Relaxed structures: Li3IrO4

In Li3IrO4, one Li atom in 18 (site 1 of 2) was replaced by Na, Mg or K. All runs used one cell of 48 atoms, in which the atoms and the lattice relaxed.

Li3IrO4 (P-1), spin-polarized, relaxed in r2SCAN+D3(BJ)-ATM:
{"group": "P-1", "cell": {"a": 3.045, "b": 4.966, "c": 5.03, "alpha": 101.8, "beta": 107.35, "gamma": 90.16}, "sites": [["Ir", "1e", 0.5, 0.5, 0], ["Li", "1a", 0, 0, 0], ["Li", "2i", 0.2485, 0.7713, 0.5038], ["O", "2i", 0.1116, 0.3906, 0.2276], ["O", "2i", 0.3803, 0.1428, 0.7598]]}

Li3IrO4 (P-1), spin-polarized, relaxed in r2SCANh:
{"group": "P-1", "cell": {"a": 3.046, "b": 4.972, "c": 5.049, "alpha": 102.12, "beta": 107.1, "gamma": 90.29}, "sites": [["Ir", "1e", 0.5, 0.5, 0], ["Li", "1a", 0, 0, 0], ["Li", "2i", 0.246, 0.7713, 0.5031], ["O", "2i", 0.1087, 0.3917, 0.2248], ["O", "2i", 0.3806, 0.1446, 0.7604]]}

Li3IrO4 (P-1), spin-polarized, relaxed in HSE06:
{"group": "P-1", "cell": {"a": 3.072, "b": 5.006, "c": 5.009, "alpha": 102.35, "beta": 93.59, "gamma": 102.44}, "sites": [["Ir", "1f", 0.5, 0, 0.5], ["Li", "1a", 0, 0, 0], ["Li", "2i", 0.193, 0.4954, 0.7733], ["O", "2i", 0.0658, 0.2157, 0.3925], ["O", "2i", 0.3794, 0.7572, 0.1475]]}

Na substituting for Li (site 1 of 2) in Li3IrO4 (P-1), 1 in 18, spin-polarized, relaxed in r2SCAN:
{"group": "P-1", "cell": {"a": 6.787, "b": 7.666, "c": 8.916, "alpha": 105.35, "beta": 97.93, "gamma": 94.09}, "sites": [["Ir", "1e", 0.5, 0.5, 0], ["Ir", "1f", 0.5, 0, 0.5], ["Ir", "2i", 0.1663, 0.1698, 0.3388], ["Ir", "2i", 0.1681, 0.6632, 0.8288], ["Li", "1g", 0, 0.5, 0.5], ["Li", "2i", 0.0873, 0.3223, 0.903], ["Li", "2i", 0.0912, 0.8194, 0.4118], ["Li", "2i", 0.2441, 0.0145, 0.7523], ["Li", "2i", 0.2466, 0.5163, 0.2624], ["Li", "2i", 0.3344, 0.3331, 0.6673], ["Li", "2i", 0.3364, 0.8323, 0.1674], ["Li", "2i", 0.4233, 0.6522, 0.5758], ["Li", "2i", 0.426, 0.1533, 0.0766], ["Na", "1a", 0, 0, 0], ["O", "2i", 0.0481, 0.9296, 0.2274], ["O", "2i", 0.0489, 0.4255, 0.713], ["O", "2i", 0.1086, 0.7521, 0.6346], ["O", "2i", 0.1101, 0.2682, 0.1507], ["O", "2i", 0.2254, 0.5787, 0.025], ["O", "2i", 0.2281, 0.0792, 0.5318], ["O", "2i", 0.2882, 0.4063, 0.4556], ["O", "2i", 0.2937, 0.8993, 0.9457], ["O", "2i", 0.3794, 0.2621, 0.8839], ["O", "2i", 0.3802, 0.7628, 0.3822], ["O", "2i", 0.4386, 0.0898, 0.307], ["O", "2i", 0.4436, 0.5854, 0.8043]]}

Na substituting for Li (site 1 of 2) in Li3IrO4 (P-1), 1 in 18, spin-polarized, relaxed in PBEsol:
{"group": "P-1", "cell": {"a": 6.762, "b": 7.665, "c": 8.895, "alpha": 105.22, "beta": 97.63, "gamma": 94.2}, "sites": [["Ir", "1e", 0.5, 0.5, 0], ["Ir", "1f", 0.5, 0, 0.5], ["Ir", "2i", 0.166, 0.1696, 0.3391], ["Ir", "2i", 0.1685, 0.6634, 0.8285], ["Li", "1g", 0, 0.5, 0.5], ["Li", "2i", 0.0864, 0.3221, 0.9006], ["Li", "2i", 0.0912, 0.8189, 0.4111], ["Li", "2i", 0.2447, 0.0151, 0.7533], ["Li", "2i", 0.2469, 0.5163, 0.2642], ["Li", "2i", 0.3341, 0.3332, 0.6672], ["Li", "2i", 0.3365, 0.8321, 0.1676], ["Li", "2i", 0.4233, 0.652, 0.5746], ["Li", "2i", 0.4255, 0.1528, 0.0752], ["Na", "1a", 0, 0, 0], ["O", "2i", 0.0483, 0.9283, 0.2273], ["O", "2i", 0.0489, 0.4249, 0.7119], ["O", "2i", 0.1088, 0.7528, 0.6354], ["O", "2i", 0.1092, 0.2679, 0.1522], ["O", "2i", 0.2253, 0.5781, 0.0236], ["O", "2i", 0.2282, 0.0786, 0.5311], ["O", "2i", 0.2882, 0.4069, 0.4564], ["O", "2i", 0.2948, 0.8999, 0.9462], ["O", "2i", 0.3791, 0.2614, 0.8833], ["O", "2i", 0.3804, 0.762, 0.3816], ["O", "2i", 0.4383, 0.0904, 0.3081], ["O", "2i", 0.4438, 0.5858, 0.8053]]}

Na substituting for Li (site 1 of 2) in Li3IrO4 (P-1), 1 in 18, spin-polarized, relaxed in r2SCAN+D3(BJ)-ATM:
{"group": "P-1", "cell": {"a": 6.665, "b": 7.659, "c": 8.95, "alpha": 105.95, "beta": 97.3, "gamma": 93.72}, "sites": [["Ir", "1e", 0.5, 0.5, 0], ["Ir", "1f", 0.5, 0, 0.5], ["Ir", "2i", 0.1664, 0.1696, 0.3387], ["Ir", "2i", 0.1682, 0.6631, 0.8286], ["Li", "1g", 0, 0.5, 0.5], ["Li", "2i", 0.0801, 0.3244, 0.9014], ["Li", "2i", 0.0851, 0.8214, 0.4101], ["Li", "2i", 0.2508, 0.0123, 0.7541], ["Li", "2i", 0.2538, 0.5137, 0.2645], ["Li", "2i", 0.3343, 0.3327, 0.6672], ["Li", "2i", 0.3359, 0.8323, 0.1676], ["Li", "2i", 0.4168, 0.6546, 0.5738], ["Li", "2i", 0.4198, 0.1557, 0.0749], ["Na", "1a", 0, 0, 0], ["O", "2i", 0.0484, 0.4252, 0.7124], ["O", "2i", 0.0488, 0.9291, 0.226], ["O", "2i", 0.1135, 0.7507, 0.6352], ["O", "2i", 0.1151, 0.2665, 0.1515], ["O", "2i", 0.2203, 0.5804, 0.0242], ["O", "2i", 0.2228, 0.0804, 0.5311], ["O", "2i", 0.2882, 0.4064, 0.4561], ["O", "2i", 0.2953, 0.899, 0.9456], ["O", "2i", 0.3791, 0.2618, 0.8836], ["O", "2i", 0.3804, 0.7625, 0.3816], ["O", "2i", 0.4439, 0.0882, 0.3077], ["O", "2i", 0.4484, 0.5832, 0.8047]]}

Na substituting for Li (site 1 of 2) in Li3IrO4 (P-1), 1 in 18, spin-polarized, relaxed in r2SCANh:
{"group": "P-1", "cell": {"a": 6.767, "b": 7.639, "c": 8.903, "alpha": 105.39, "beta": 98.08, "gamma": 94.03}, "sites": [["Ir", "1e", 0.5, 0.5, 0], ["Ir", "1f", 0.5, 0, 0.5], ["Ir", "2i", 0.1663, 0.1699, 0.3389], ["Ir", "2i", 0.1681, 0.6631, 0.8287], ["Li", "1g", 0, 0.5, 0.5], ["Li", "2i", 0.0869, 0.3223, 0.9032], ["Li", "2i", 0.0909, 0.8194, 0.4118], ["Li", "2i", 0.2443, 0.0146, 0.7521], ["Li", "2i", 0.2472, 0.5161, 0.2624], ["Li", "2i", 0.3345, 0.3331, 0.6673], ["Li", "2i", 0.3363, 0.8323, 0.1675], ["Li", "2i", 0.4228, 0.6523, 0.5758], ["Li", "2i", 0.4257, 0.1533, 0.0768], ["Na", "1a", 0, 0, 0], ["O", "2i", 0.0483, 0.9305, 0.2277], ["O", "2i", 0.0492, 0.4261, 0.7134], ["O", "2i", 0.1084, 0.7519, 0.6347], ["O", "2i", 0.1099, 0.2681, 0.1511], ["O", "2i", 0.2256, 0.5789, 0.0247], ["O", "2i", 0.2284, 0.0794, 0.5317], ["O", "2i", 0.288, 0.4056, 0.4552], ["O", "2i", 0.2933, 0.8985, 0.9451], ["O", "2i", 0.3797, 0.2628, 0.8844], ["O", "2i", 0.3804, 0.7635, 0.3825], ["O", "2i", 0.4384, 0.0896, 0.3073], ["O", "2i", 0.4434, 0.5851, 0.8045]]}

Na substituting for Li (site 1 of 2) in Li3IrO4 (P-1), 1 in 18, spin-polarized, relaxed in HSE06:
{"group": "P-1", "cell": {"a": 7.103, "b": 7.611, "c": 8.729, "alpha": 103.34, "beta": 100.11, "gamma": 95.14}, "sites": [["Ir", "1e", 0.5, 0.5, 0], ["Ir", "1f", 0.5, 0, 0.5], ["Ir", "2i", 0.1663, 0.1703, 0.3394], ["Ir", "2i", 0.1676, 0.6633, 0.8291], ["Li", "1g", 0, 0.5, 0.5], ["Li", "2i", 0.1064, 0.3169, 0.9086], ["Li", "2i", 0.1074, 0.8147, 0.4153], ["Li", "2i", 0.227, 0.019, 0.7485], ["Li", "2i", 0.2281, 0.5227, 0.258], ["Li", "2i", 0.3321, 0.3345, 0.6675], ["Li", "2i", 0.3436, 0.8307, 0.167], ["Li", "2i", 0.44, 0.6465, 0.5788], ["Li", "2i", 0.4413, 0.1478, 0.0816], ["Na", "1a", 0, 0, 0], ["O", "2i", 0.0431, 0.9331, 0.2338], ["O", "2i", 0.0487, 0.4272, 0.7164], ["O", "2i", 0.0926, 0.754, 0.6317], ["O", "2i", 0.0947, 0.2722, 0.1476], ["O", "2i", 0.2417, 0.5752, 0.0283], ["O", "2i", 0.2452, 0.0774, 0.5353], ["O", "2i", 0.2903, 0.4051, 0.4527], ["O", "2i", 0.2913, 0.8986, 0.9438], ["O", "2i", 0.3771, 0.765, 0.3851], ["O", "2i", 0.379, 0.2638, 0.8868], ["O", "2i", 0.4218, 0.0926, 0.3039], ["O", "2i", 0.4275, 0.5899, 0.8022]]}

Mg substituting for Li (site 1 of 2) in Li3IrO4 (P-1), 1 in 18, spin-polarized, relaxed in r2SCAN:
{"group": "P-1", "cell": {"a": 6.65, "b": 7.693, "c": 8.957, "alpha": 106.51, "beta": 97.21, "gamma": 93.12}, "sites": [["Ir", "1e", 0.5, 0.5, 0], ["Ir", "1f", 0.5, 0, 0.5], ["Ir", "2i", 0.1662, 0.6629, 0.8307], ["Ir", "2i", 0.1686, 0.1702, 0.3367], ["Li", "1g", 0, 0.5, 0.5], ["Li", "2i", 0.0814, 0.8227, 0.4036], ["Li", "2i", 0.082, 0.3268, 0.9019], ["Li", "2i", 0.253, 0.5125, 0.2601], ["Li", "2i", 0.2545, 0.0106, 0.7585], ["Li", "2i", 0.3337, 0.333, 0.6681], ["Li", "2i", 0.3346, 0.8329, 0.1671], ["Li", "2i", 0.4127, 0.6564, 0.572], ["Li", "2i", 0.4273, 0.1554, 0.0725], ["Mg", "1a", 0, 0, 0], ["O", "2i", 0.0449, 0.9304, 0.2099], ["O", "2i", 0.0453, 0.4247, 0.713], ["O", "2i", 0.1127, 0.7503, 0.6389], ["O", "2i", 0.1159, 0.2529, 0.1401], ["O", "2i", 0.2192, 0.0806, 0.5264], ["O", "2i", 0.2197, 0.5814, 0.0254], ["O", "2i", 0.2808, 0.9093, 0.9531], ["O", "2i", 0.288, 0.4066, 0.4529], ["O", "2i", 0.3804, 0.7626, 0.3811], ["O", "2i", 0.381, 0.2618, 0.8818], ["O", "2i", 0.447, 0.0861, 0.3073], ["O", "2i", 0.4476, 0.5849, 0.8065]]}

Mg substituting for Li (site 1 of 2) in Li3IrO4 (P-1), 1 in 18, spin-polarized, relaxed in PBEsol:
{"group": "P-1", "cell": {"a": 6.664, "b": 7.683, "c": 8.899, "alpha": 106.15, "beta": 97.08, "gamma": 93.38}, "sites": [["Ir", "1e", 0.5, 0.5, 0], ["Ir", "1f", 0.5, 0, 0.5], ["Ir", "2i", 0.1665, 0.6629, 0.8305], ["Ir", "2i", 0.1682, 0.17, 0.3369], ["Li", "1g", 0, 0.5, 0.5], ["Li", "2i", 0.0847, 0.8211, 0.4036], ["Li", "2i", 0.0854, 0.325, 0.9015], ["Li", "2i", 0.2512, 0.5136, 0.2613], ["Li", "2i", 0.2515, 0.0127, 0.7573], ["Li", "2i", 0.3344, 0.8324, 0.1679], ["Li", "2i", 0.3354, 0.333, 0.667], ["Li", "2i", 0.4158, 0.6548, 0.5708], ["Li", "2i", 0.429, 0.1537, 0.0721], ["Mg", "1a", 0, 0, 0], ["O", "2i", 0.0446, 0.9288, 0.2099], ["O", "2i", 0.0456, 0.4248, 0.7125], ["O", "2i", 0.1111, 0.7518, 0.6391], ["O", "2i", 0.1133, 0.2545, 0.1406], ["O", "2i", 0.2215, 0.0794, 0.5264], ["O", "2i", 0.2217, 0.5799, 0.0248], ["O", "2i", 0.2806, 0.9095, 0.953], ["O", "2i", 0.2878, 0.4079, 0.4539], ["O", "2i", 0.3802, 0.7612, 0.3802], ["O", "2i", 0.3811, 0.2607, 0.881], ["O", "2i", 0.4447, 0.0873, 0.3078], ["O", "2i", 0.4455, 0.5869, 0.8073]]}

Mg substituting for Li (site 1 of 2) in Li3IrO4 (P-1), 1 in 18, spin-polarized, relaxed in r2SCAN+D3(BJ)-ATM:
{"group": "P-1", "cell": {"a": 6.619, "b": 7.667, "c": 8.908, "alpha": 106.46, "beta": 97.05, "gamma": 93.16}, "sites": [["Ir", "1e", 0.5, 0.5, 0], ["Ir", "1f", 0.5, 0, 0.5], ["Ir", "2i", 0.1663, 0.6629, 0.8306], ["Ir", "2i", 0.1685, 0.1703, 0.3369], ["Li", "1g", 0, 0.5, 0.5], ["Li", "2i", 0.0809, 0.8227, 0.4038], ["Li", "2i", 0.0813, 0.3266, 0.9022], ["Li", "2i", 0.2536, 0.5127, 0.2601], ["Li", "2i", 0.255, 0.0108, 0.7581], ["Li", "2i", 0.334, 0.3329, 0.6681], ["Li", "2i", 0.3346, 0.8328, 0.167], ["Li", "2i", 0.4122, 0.6564, 0.5722], ["Li", "2i", 0.4266, 0.1553, 0.0729], ["Mg", "1a", 0, 0, 0], ["O", "2i", 0.0447, 0.9299, 0.21], ["O", "2i", 0.0451, 0.4244, 0.7126], ["O", "2i", 0.1137, 0.7504, 0.6379], ["O", "2i", 0.1168, 0.2531, 0.1394], ["O", "2i", 0.2183, 0.0806, 0.5275], ["O", "2i", 0.2188, 0.5813, 0.0262], ["O", "2i", 0.2814, 0.9094, 0.9532], ["O", "2i", 0.2882, 0.407, 0.4534], ["O", "2i", 0.3802, 0.7622, 0.3808], ["O", "2i", 0.3808, 0.2614, 0.8816], ["O", "2i", 0.4478, 0.0862, 0.3065], ["O", "2i", 0.4485, 0.5849, 0.8055]]}

K substituting for Li (site 1 of 2) in Li3IrO4 (P-1), 1 in 18, spin-polarized, relaxed in r2SCAN:
{"group": "P-1", "cell": {"a": 7.169, "b": 7.693, "c": 8.87, "alpha": 102.21, "beta": 100.55, "gamma": 95.99}, "sites": [["Ir", "1e", 0.5, 0.5, 0], ["Ir", "1f", 0.5, 0, 0.5], ["Ir", "2i", 0.1637, 0.1755, 0.3496], ["Ir", "2i", 0.171, 0.659, 0.8216], ["K", "1a", 0, 0, 0], ["Li", "1g", 0, 0.5, 0.5], ["Li", "2i", 0.1096, 0.3188, 0.8945], ["Li", "2i", 0.1108, 0.8154, 0.4208], ["Li", "2i", 0.2285, 0.5287, 0.2689], ["Li", "2i", 0.2309, 0.0146, 0.7424], ["Li", "2i", 0.3261, 0.3368, 0.6689], ["Li", "2i", 0.3643, 0.8235, 0.1645], ["Li", "2i", 0.4408, 0.1516, 0.0852], ["Li", "2i", 0.4438, 0.6455, 0.5789], ["O", "2i", 0.0341, 0.9393, 0.2554], ["O", "2i", 0.0532, 0.4213, 0.7102], ["O", "2i", 0.0931, 0.2885, 0.1662], ["O", "2i", 0.096, 0.7497, 0.6248], ["O", "2i", 0.2416, 0.5721, 0.0218], ["O", "2i", 0.2516, 0.0786, 0.5417], ["O", "2i", 0.2941, 0.4093, 0.4601], ["O", "2i", 0.3019, 0.8917, 0.9355], ["O", "2i", 0.3732, 0.767, 0.3839], ["O", "2i", 0.3779, 0.2623, 0.8879], ["O", "2i", 0.4145, 0.0965, 0.307], ["O", "2i", 0.4328, 0.5881, 0.8015]]}

K substituting for Li (site 1 of 2) in Li3IrO4 (P-1), 1 in 18, spin-polarized, relaxed in PBEsol:
{"group": "P-1", "cell": {"a": 7.18, "b": 7.685, "c": 8.821, "alpha": 101.82, "beta": 100.55, "gamma": 96.28}, "sites": [["Ir", "1e", 0.5, 0.5, 0], ["Ir", "1f", 0.5, 0, 0.5], ["Ir", "2i", 0.1634, 0.1751, 0.3495], ["Ir", "2i", 0.1711, 0.6598, 0.8222], ["K", "1a", 0, 0, 0], ["Li", "1g", 0, 0.5, 0.5], ["Li", "2i", 0.1106, 0.3163, 0.8907], ["Li", "2i", 0.1117, 0.8148, 0.4207], ["Li", "2i", 0.226, 0.5291, 0.2704], ["Li", "2i", 0.2312, 0.0157, 0.7445], ["Li", "2i", 0.3238, 0.3375, 0.6691], ["Li", "2i", 0.3663, 0.8228, 0.1642], ["Li", "2i", 0.4409, 0.1495, 0.0828], ["Li", "2i", 0.445, 0.6452, 0.578], ["O", "2i", 0.0333, 0.938, 0.255], ["O", "2i", 0.0524, 0.421, 0.7089], ["O", "2i", 0.0903, 0.2865, 0.1662], ["O", "2i", 0.0943, 0.7512, 0.6257], ["O", "2i", 0.2431, 0.5706, 0.0209], ["O", "2i", 0.2533, 0.078, 0.5414], ["O", "2i", 0.2946, 0.4099, 0.4604], ["O", "2i", 0.3023, 0.8936, 0.9374], ["O", "2i", 0.3724, 0.7663, 0.3839], ["O", "2i", 0.3772, 0.261, 0.8865], ["O", "2i", 0.4124, 0.0972, 0.3075], ["O", "2i", 0.4305, 0.5898, 0.8023]]}

K substituting for Li (site 1 of 2) in Li3IrO4 (P-1), 1 in 18, spin-polarized, relaxed in r2SCAN+D3(BJ)-ATM:
{"group": "P-1", "cell": {"a": 6.982, "b": 7.67, "c": 8.921, "alpha": 103.29, "beta": 99.33, "gamma": 95.49}, "sites": [["Ir", "1e", 0.5, 0.5, 0], ["Ir", "1f", 0.5, 0, 0.5], ["Ir", "2i", 0.1634, 0.1748, 0.349], ["Ir", "2i", 0.1716, 0.6584, 0.8209], ["K", "1a", 0, 0, 0], ["Li", "1g", 0, 0.5, 0.5], ["Li", "2i", 0.0997, 0.3201, 0.8917], ["Li", "2i", 0.105, 0.8161, 0.4196], ["Li", "2i", 0.2365, 0.0146, 0.7435], ["Li", "2i", 0.2379, 0.5253, 0.271], ["Li", "2i", 0.3332, 0.3343, 0.6679], ["Li", "2i", 0.3571, 0.826, 0.1657], ["Li", "2i", 0.4343, 0.1537, 0.0835], ["Li", "2i", 0.4366, 0.6477, 0.579], ["O", "2i", 0.039, 0.936, 0.2509], ["O", "2i", 0.053, 0.4204, 0.7084], ["O", "2i", 0.1003, 0.2871, 0.1682], ["O", "2i", 0.1039, 0.7496, 0.626], ["O", "2i", 0.2336, 0.5742, 0.0199], ["O", "2i", 0.2426, 0.0781, 0.5396], ["O", "2i", 0.2926, 0.4094, 0.4616], ["O", "2i", 0.3037, 0.8914, 0.9351], ["O", "2i", 0.3772, 0.7651, 0.3823], ["O", "2i", 0.3778, 0.2614, 0.8873], ["O", "2i", 0.423, 0.0952, 0.3084], ["O", "2i", 0.4411, 0.585, 0.8021]]}

K substituting for Li (site 1 of 2) in Li3IrO4 (P-1), 1 in 18, spin-polarized, relaxed in r2SCANh:
{"group": "P-1", "cell": {"a": 7.165, "b": 7.667, "c": 8.846, "alpha": 102.09, "beta": 100.78, "gamma": 95.94}, "sites": [["Ir", "1e", 0.5, 0.5, 0], ["Ir", "1f", 0.5, 0, 0.5], ["Ir", "2i", 0.1639, 0.1758, 0.3497], ["Ir", "2i", 0.1709, 0.6588, 0.8215], ["K", "1a", 0, 0, 0], ["Li", "1g", 0, 0.5, 0.5], ["Li", "2i", 0.1104, 0.3194, 0.8964], ["Li", "2i", 0.1112, 0.8152, 0.421], ["Li", "2i", 0.2282, 0.5291, 0.2684], ["Li", "2i", 0.2302, 0.0145, 0.7418], ["Li", "2i", 0.3255, 0.3368, 0.6691], ["Li", "2i", 0.3645, 0.8234, 0.1645], ["Li", "2i", 0.4417, 0.1521, 0.0866], ["Li", "2i", 0.4441, 0.645, 0.579], ["O", "2i", 0.0344, 0.941, 0.2563], ["O", "2i", 0.0535, 0.4219, 0.7113], ["O", "2i", 0.0926, 0.2889, 0.1659], ["O", "2i", 0.0948, 0.7492, 0.6244], ["O", "2i", 0.2426, 0.5725, 0.0221], ["O", "2i", 0.2528, 0.0791, 0.5421], ["O", "2i", 0.2939, 0.4087, 0.4596], ["O", "2i", 0.301, 0.8907, 0.9342], ["O", "2i", 0.373, 0.768, 0.3847], ["O", "2i", 0.3782, 0.2633, 0.8889], ["O", "2i", 0.4137, 0.0964, 0.3068], ["O", "2i", 0.4318, 0.5878, 0.8012]]}
